Relaxed structures: SiC

Films of SiC with (10-10) faces were cut to different thicknesses. Each has the bulk's composition, and bare surfaces. The in-plane lattice was held at the bulk's, and all atoms relaxed.

The (10-10) surface of SiC (P63/mmc), 4.9 Å film, relaxed in PBEsol (Quantum ESPRESSO):
8
Lattice="2.852 0 0 0 4.7349 0 0 0 17.1183" pbc="T T F"
C 0 1.184 6.629
Si 1.426 0.055 7.341
Si 1.426 2.313 7.341
C 0 3.551 8.011
C 1.426 1.184 9.107
Si 0 2.422 9.778
Si 0 4.68 9.778
C 1.426 3.551 10.489
